Relaxed structures: Cd6S4SeTe

In Cd6S4SeTe, every Cd atom was replaced by Mg, Mn or Hg. Each began in the structure of Cd6S4SeTe, and the atoms and the lattice relaxed within its symmetry.

Cd6S4SeTe (Cm), relaxed in r2SCAN:
{"group": "Cm", "cell": {"a": 22.147, "b": 4.269, "c": 7.377, "beta": 109.32}, "sites": [["Cd", "2a", 0.01, 0.5, 0.504], ["Cd", "2a", 0.1656, 0, 0.4952], ["Cd", "2a", 0.1725, 0.5, 0.007], ["Cd", "2a", 0.3266, 0.5, 0.5163], ["Cd", "2a", 0.3282, 0, 0.9743], ["Cd", "2a", 0.4969, 0.5, 0.0029], ["S", "2a", 0.0441, 0, 0.3723], ["S", "2a", 0.2052, 0.5, 0.3762], ["S", "2a", 0.2063, 0, 0.8666], ["S", "2a", 0.3738, 0.5, 0.8784], ["Se", "2a", 0.0447, 0.5, 0.8836], ["Te", "2a", 0.376, 0, 0.3733]]}

Cd6S4SeTe (Cm), relaxed in PBEsol:
{"group": "Cm", "cell": {"a": 21.953, "b": 4.227, "c": 7.311, "beta": 109.37}, "sites": [["Cd", "2a", 0.0032, 0, 0.9973], ["Cd", "2a", 0.1719, 0.5, 0.0257], ["Cd", "2a", 0.1734, 0, 0.4832], ["Cd", "2a", 0.3274, 0, 0.9929], ["Cd", "2a", 0.3343, 0.5, 0.5049], ["Cd", "2a", 0.4901, 0, 0.4965], ["S", "2a", 0.1262, 0, 0.121], ["S", "2a", 0.2938, 0.5, 0.1335], ["S", "2a", 0.2947, 0, 0.6238], ["S", "2a", 0.4559, 0.5, 0.628], ["Se", "2a", 0.4552, 0, 0.1166], ["Te", "2a", 0.1239, 0.5, 0.6266]]}

Mg6S4SeTe (Cm), relaxed in r2SCAN:
{"group": "Cm", "cell": {"a": 21.429, "b": 4.134, "c": 7.146, "beta": 109.28}, "sites": [["Mg", "2a", 0.0029, 0, 0.9947], ["Mg", "2a", 0.1719, 0.5, 0.0305], ["Mg", "2a", 0.1747, 0, 0.4817], ["Mg", "2a", 0.3274, 0, 0.993], ["Mg", "2a", 0.3345, 0.5, 0.5046], ["Mg", "2a", 0.4886, 0, 0.4952], ["S", "2a", 0.1266, 0, 0.1229], ["S", "2a", 0.2934, 0.5, 0.1341], ["S", "2a", 0.2953, 0, 0.6235], ["S", "2a", 0.4553, 0.5, 0.6266], ["Se", "2a", 0.4552, 0, 0.1155], ["Te", "2a", 0.1241, 0.5, 0.6277]]}

Mg6S4SeTe (Cm), relaxed in PBEsol:
{"group": "Cm", "cell": {"a": 21.372, "b": 4.125, "c": 7.126, "beta": 109.26}, "sites": [["Mg", "2a", 0.0031, 0, 0.9947], ["Mg", "2a", 0.1722, 0.5, 0.0313], ["Mg", "2a", 0.1747, 0, 0.4815], ["Mg", "2a", 0.327, 0, 0.9927], ["Mg", "2a", 0.3346, 0.5, 0.5051], ["Mg", "2a", 0.4883, 0, 0.4946], ["S", "2a", 0.1265, 0, 0.1222], ["S", "2a", 0.2937, 0.5, 0.1347], ["S", "2a", 0.2954, 0, 0.6236], ["S", "2a", 0.4555, 0.5, 0.6269], ["Se", "2a", 0.4549, 0, 0.1146], ["Te", "2a", 0.124, 0.5, 0.628]]}

Mn6S4SeTe (Cm), spin-polarized, not the ground state, relaxed in PBEsol:
{"group": "Cm", "cell": {"a": 20.747, "b": 3.959, "c": 6.899, "beta": 109.42}, "sites": [["Mn", "2a", 0.0025, 0, 0.017], ["Mn", "2a", 0.1731, 0.5, 0.3025], ["Mn", "2a", 0.1775, 0, 0.881], ["Mn", "2a", 0.3269, 0, 0.6599], ["Mn", "2a", 0.3308, 0.5, 0.1634], ["Mn", "2a", 0.4899, 0, 0.4789], ["S", "2a", 0.1245, 0, 0.1294], ["S", "2a", 0.2933, 0.5, 0.4555], ["S", "2a", 0.2961, 0, 0.965], ["S", "2a", 0.4533, 0.5, 0.284], ["Se", "2a", 0.4556, 0, 0.7925], ["Te", "2a", 0.1264, 0.5, 0.621]]}

Hg6S4SeTe (Cm), relaxed in PBEsol:
{"group": "Cm", "cell": {"a": 22.171, "b": 4.255, "c": 7.368, "beta": 109.4}, "sites": [["Hg", "2a", 0.0049, 0, 0.0018], ["Hg", "2a", 0.1724, 0.5, 0.0202], ["Hg", "2a", 0.1731, 0, 0.4835], ["Hg", "2a", 0.327, 0, 0.9928], ["Hg", "2a", 0.3347, 0.5, 0.5072], ["Hg", "2a", 0.4895, 0, 0.4957], ["S", "2a", 0.1268, 0, 0.1207], ["S", "2a", 0.2938, 0.5, 0.1345], ["S", "2a", 0.294, 0, 0.6239], ["S", "2a", 0.456, 0.5, 0.6299], ["Se", "2a", 0.4551, 0, 0.1162], ["Te", "2a", 0.1229, 0.5, 0.6237]]}

Mn6S4SeTe (Cm), held on the lattice of Cd6S4SeTe, spin-polarized, relaxed in r2SCAN:
{"group": "Cm", "cell": {"a": 22.146, "b": 4.27, "c": 7.377, "beta": 109.31}, "sites": [["Mn", "2a", 0.0105, 0.5, 0.5018], ["Mn", "2a", 0.1659, 0, 0.4969], ["Mn", "2a", 0.1723, 0.5, 0.0067], ["Mn", "2a", 0.3253, 0.5, 0.5188], ["Mn", "2a", 0.3283, 0, 0.9702], ["Mn", "2a", 0.4973, 0.5, 0.0057], ["S", "2a", 0.0451, 0, 0.3741], ["S", "2a", 0.2052, 0.5, 0.3769], ["S", "2a", 0.2073, 0, 0.8678], ["S", "2a", 0.3731, 0.5, 0.8759], ["Se", "2a", 0.0445, 0.5, 0.8824], ["Te", "2a", 0.3753, 0, 0.373]]}

Mn6S4SeTe (Cm), held on the lattice of Cd6S4SeTe, spin-polarized, relaxed in PBEsol:
{"group": "Cm", "cell": {"a": 21.949, "b": 4.229, "c": 7.31, "beta": 109.35}, "sites": [["Mn", "2a", 0.0028, 0, 0.9936], ["Mn", "2a", 0.1721, 0.5, 0.0317], ["Mn", "2a", 0.1753, 0, 0.4799], ["Mn", "2a", 0.3273, 0, 0.9932], ["Mn", "2a", 0.3338, 0.5, 0.5025], ["Mn", "2a", 0.4891, 0, 0.499], ["S", "2a", 0.127, 0, 0.1238], ["S", "2a", 0.2926, 0.5, 0.1321], ["S", "2a", 0.2948, 0, 0.6232], ["S", "2a", 0.4549, 0.5, 0.6259], ["Se", "2a", 0.4555, 0, 0.1179], ["Te", "2a", 0.1248, 0.5, 0.6271]]}
